Relaxed structures: Si2GeSn

In Si2GeSn, one Sn atom in 7 was replaced by Mg, Ga or Bi. All runs used one cell of 28 atoms, in which the atoms and the lattice relaxed.

Mg substituting for Sn in Si2GeSn (R3m), 1 in 7, relaxed in PBE:
{"group": "R3", "cell": {"a": 10.677, "c": 20.783}, "sites": [["Ge", "3a", 0, 0, 0.3656], ["Ge", "9b", 0.0555, 0.2478, 0.0356], ["Ge", "9b", 0.1629, 0.705, 0.3614], ["Mg", "3a", 0, 0, 0.7699], ["Si", "3a", 0, 0, 0.2476], ["Si", "3a", 0, 0, 0.8905], ["Si", "9b", 0.0477, 0.2382, 0.9194], ["Si", "9b", 0.0499, 0.2405, 0.546], ["Si", "9b", 0.1431, 0.7151, 0.2463], ["Si", "9b", 0.1433, 0.717, 0.8795], ["Sn", "9b", 0.0653, 0.2486, 0.419], ["Sn", "9b", 0.1413, 0.7221, 0.7517]]}

Ga substituting for Sn in Si2GeSn (R3m), 1 in 7, relaxed in PBE:
{"group": "R3", "cell": {"a": 10.761, "c": 20.377}, "sites": [["Ga", "3a", 0, 0, 0.7559], ["Ge", "3a", 0, 0, 0.3669], ["Ge", "9b", 0.0486, 0.2385, 0.0335], ["Ge", "9b", 0.1561, 0.7097, 0.3687], ["Si", "3a", 0, 0, 0.2487], ["Si", "3a", 0, 0, 0.8759], ["Si", "9b", 0.0469, 0.236, 0.915], ["Si", "9b", 0.0473, 0.2379, 0.5474], ["Si", "9b", 0.1421, 0.7142, 0.8815], ["Si", "9b", 0.1434, 0.7137, 0.2502], ["Sn", "9b", 0.0533, 0.2423, 0.4187], ["Sn", "9b", 0.1399, 0.7155, 0.7527]]}

Bi substituting for Sn in Si2GeSn (R3m), 1 in 7, relaxed in PBE:
{"group": "R3", "cell": {"a": 10.903, "c": 20.444}, "sites": [["Bi", "3a", 0, 0, 0.7517], ["Ge", "3a", 0, 0, 0.3674], ["Ge", "9b", 0.0488, 0.2385, 0.0339], ["Ge", "9b", 0.1349, 0.7166, 0.3657], ["Si", "3a", 0, 0, 0.2488], ["Si", "3a", 0, 0, 0.8866], ["Si", "9b", 0.048, 0.2385, 0.5484], ["Si", "9b", 0.0484, 0.2398, 0.9157], ["Si", "9b", 0.1431, 0.714, 0.8815], ["Si", "9b", 0.1431, 0.7145, 0.2475], ["Sn", "9b", 0.0449, 0.2363, 0.4197], ["Sn", "9b", 0.1457, 0.7153, 0.7528]]}
